Computed properties of Hf8C3As2N3 (P-3m1)

The starting structure is a calculated one from the Open Quantum Materials Database.

How was it computed?
VASP relaxed the cell in r2SCAN, with PBE PAW potentials (C, N, As, Hf_pv), a 520 eV cutoff, Gaussian smearing of 0.1 eV. A copy was also relaxed with PBEsol (VASP) and the machine-learned potential PET-MAD-S 1.6.

Computing times, on virtual CPUs of a shared Intel Xeon server
Method | k-points | One run
r2SCAN (VASP) | 10×10×1 | 10 min on 6 CPUs
PBEsol (VASP) | 10×10×1 | 5 min on 2 CPUs
rSCAN (VASP) | 10×10×1 | 17 min on 2 CPUs
PET-MAD-S 1.6 | n/a | under 1 s on 1 CPU
One run is the wall time to compute the 16-atom cell from scratch, at fixed geometry with those k-points, plus any analysis of its bands, orbitals and charges, which differs between methods.

The formation energy's elemental references include diamond-cubic C. The density of states is a broadened average over interpolated bands, and can be 20% or more from the value at the Fermi level itself.

Where are the atoms?
The crystal is trigonal (P-3m1). Its primitive cell in extended XYZ format, in Å:
16
Lattice="3.3238 0 0 -1.6619 2.8785 0 0 0 22.8009" pbc="T T T"
C 0 0 0
C 0 1.919 20.097
C 1.662 0.959 2.704
N 0 0 11.4
N 0 1.919 13.905
N 1.662 0.959 8.896
As 0 1.919 5.792
As 1.662 0.959 17.009
Hf 0 0 3.865
Hf 0 0 18.936
Hf 0 0 7.658
Hf 0 0 15.143
Hf 0 1.919 1.285
Hf 1.662 0.959 21.516
Hf 0 1.919 10.09
Hf 1.662 0.959 12.711

What does the calculation predict?
Property | r2SCAN | PBEsol | PET-MAD-S 1.6
Formation energy (eV/atom) | −1.430 | −1.366 | −1.410
Bulk modulus (GPa) | n/a | n/a | 197
Density of states within 0.4 eV of E_F (states/eV per atom) | 0.23 | 0.27 | n/a

What is known of its stability?
At 0 K, PET-MAD-S 1.6 finds no imaginary vibration in a supercell of 64 atoms.